Relaxed structures: GaN

Biaxial strain was applied to GaN in the (10-10) plane. Positive strain is tensile. The atoms and the rest of the lattice relaxed, so that the only stress is the imposed one.

GaN (P63mc), relaxed in PBE0 (our DFT code):
{"group": "P6_3mc", "cell": {"a": 3.184, "c": 5.177}, "sites": [["Ga", "2b", "1/3", "2/3", 0.9998], ["N", "2b", "1/3", "2/3", 0.377]]}

GaN (P63mc), +1% biaxial strain in the (10-10) plane, relaxed in GAM (VASP):
{"group": "Cmc2_1", "cell": {"a": 3.285, "b": 5.607, "c": 5.344}, "sites": [["Ga", "4a", 0, 0.3333, 0.5006], ["N", "4a", 0, 0.3319, 0.8762]]}

GaN (P63mc), +1% biaxial strain in the (10-10) plane, relaxed in PBE0 (our DFT code):
{"group": "Cmc2_1", "cell": {"a": 3.216, "b": 5.48, "c": 5.229}, "sites": [["Ga", "4a", 0, 0.3329, 0.5004], ["N", "4a", 0, 0.3318, 0.8764]]}

GaN (P63mc), +1% biaxial strain in the (10-10) plane, relaxed in HSE06 (VASP):
{"group": "Cmc2_1", "cell": {"a": 3.217, "b": 5.483, "c": 5.231}, "sites": [["Ga", "4a", 0, 0.3329, 0.9996], ["N", "4a", 0, 0.3318, 0.6236]]}

GaN (P63mc), +1% biaxial strain in the (10-10) plane, relaxed in WC (SIESTA):
{"group": "Cmc2_1", "cell": {"a": 3.227, "b": 5.5, "c": 5.265}, "sites": [["Ga", "4a", 0, 0.3328, 0.9991], ["N", "4a", 0, 0.3318, 0.6241]]}

GaN (P63mc), +2% biaxial strain in the (10-10) plane, relaxed in GAM (VASP):
{"group": "Cmc2_1", "cell": {"a": 3.318, "b": 5.583, "c": 5.397}, "sites": [["Ga", "4a", 0, 0.3331, 0.5008], ["N", "4a", 0, 0.3308, 0.876]]}

GaN (P63mc), +2% biaxial strain in the (10-10) plane, relaxed in PBE0 (our DFT code):
{"group": "Cmc2_1", "cell": {"a": 3.247, "b": 5.448, "c": 5.281}, "sites": [["Ga", "4a", 0, 0.3325, 0.5009], ["N", "4a", 0, 0.3303, 0.8759]]}

GaN (P63mc), +2% biaxial strain in the (10-10) plane, relaxed in HSE06 (VASP):
{"group": "Cmc2_1", "cell": {"a": 3.249, "b": 5.451, "c": 5.283}, "sites": [["Ga", "4a", 0, 0.3326, 0.5008], ["N", "4a", 0, 0.3303, 0.876]]}

GaN (P63mc), +2% biaxial strain in the (10-10) plane, relaxed in WC (SIESTA):
{"group": "Cmc2_1", "cell": {"a": 3.259, "b": 5.466, "c": 5.317}, "sites": [["Ga", "4a", 0, 0.3326, 0.5013], ["N", "4a", 0, 0.3301, 0.8755]]}

GaN (P63mc), +3% biaxial strain in the (10-10) plane, relaxed in r2SCAN (our DFT code):
{"group": "Cmc2_1", "cell": {"a": 3.279, "b": 5.417, "c": 5.339}, "sites": [["Ga", "4a", 0, 0.3322, 0.9985], ["N", "4a", 0, 0.3288, 0.6247]]}

GaN (P63mc), +3% biaxial strain in the (10-10) plane, relaxed in PBEsol (our DFT code):
{"group": "Cmc2_1", "cell": {"a": 3.278, "b": 5.414, "c": 5.341}, "sites": [["Ga", "4a", 0, 0.3321, 0.5016], ["N", "4a", 0, 0.3287, 0.8752]]}

GaN (P63mc), +3% biaxial strain in the (10-10) plane, relaxed in GAM (VASP):
{"group": "Cmc2_1", "cell": {"a": 3.35, "b": 5.56, "c": 5.45}, "sites": [["Ga", "4a", 0, 0.3331, 0.501], ["N", "4a", 0, 0.3296, 0.8758]]}

GaN (P63mc), +3% biaxial strain in the (10-10) plane, relaxed in PBE0 (our DFT code):
{"group": "Cmc2_1", "cell": {"a": 3.279, "b": 5.418, "c": 5.332}, "sites": [["Ga", "4a", 0, 0.3322, 0.9987], ["N", "4a", 0, 0.3289, 0.6245]]}

GaN (P63mc), +3% biaxial strain in the (10-10) plane, relaxed in HSE06 (VASP):
{"group": "Cmc2_1", "cell": {"a": 3.281, "b": 5.42, "c": 5.335}, "sites": [["Ga", "4a", 0, 0.3322, 0.5012], ["N", "4a", 0, 0.3289, 0.8756]]}

GaN (P63mc), +3% biaxial strain in the (10-10) plane, relaxed in WC (SIESTA):
{"group": "Cmc2_1", "cell": {"a": 3.291, "b": 5.435, "c": 5.369}, "sites": [["Ga", "4a", 0, 0.3321, 0.5017], ["N", "4a", 0, 0.3287, 0.8751]]}

GaN (P63mc), +3% biaxial strain in the (10-10) plane, other dimensions held, relaxed in r2SCAN (our DFT code):
{"group": "Cmc2_1", "cell": {"a": 3.279, "b": 5.513, "c": 5.339}, "sites": [["Ga", "4a", 0, 0.3327, 0.9992], ["N", "4a", 0, 0.3307, 0.624]]}

GaN (P63mc), +3% biaxial strain in the (10-10) plane, other dimensions held, relaxed in PBEsol (our DFT code):
{"group": "Cmc2_1", "cell": {"a": 3.278, "b": 5.512, "c": 5.341}, "sites": [["Ga", "4a", 0, 0.3327, 0.5009], ["N", "4a", 0, 0.3306, 0.8759]]}

GaN (P63mc), +3% biaxial strain in the (10-10) plane, other dimensions held, relaxed in GAM (VASP):
{"group": "Cmc2_1", "cell": {"a": 3.35, "b": 5.634, "c": 5.45}, "sites": [["Ga", "4a", 0, 0.3331, 0.5006], ["N", "4a", 0, 0.3311, 0.8762]]}

GaN (P63mc), +3% biaxial strain in the (10-10) plane, other dimensions held, relaxed in PBE0 (our DFT code):
{"group": "Cmc2_1", "cell": {"a": 3.279, "b": 5.514, "c": 5.332}, "sites": [["Ga", "4a", 0, 0.3327, 0.9994], ["N", "4a", 0, 0.3307, 0.6238]]}

GaN (P63mc), +3% biaxial strain in the (10-10) plane, other dimensions held, relaxed in HSE06 (VASP):
{"group": "Cmc2_1", "cell": {"a": 3.281, "b": 5.517, "c": 5.335}, "sites": [["Ga", "4a", 0, 0.3327, 0.5006], ["N", "4a", 0, 0.3307, 0.8762]]}

GaN (P63mc), +3% biaxial strain in the (10-10) plane, other dimensions held, relaxed in WC (SIESTA):
{"group": "Cmc2_1", "cell": {"a": 3.291, "b": 5.535, "c": 5.369}, "sites": [["Ga", "4a", 0, 0.3326, 0.501], ["N", "4a", 0, 0.3307, 0.8758]]}
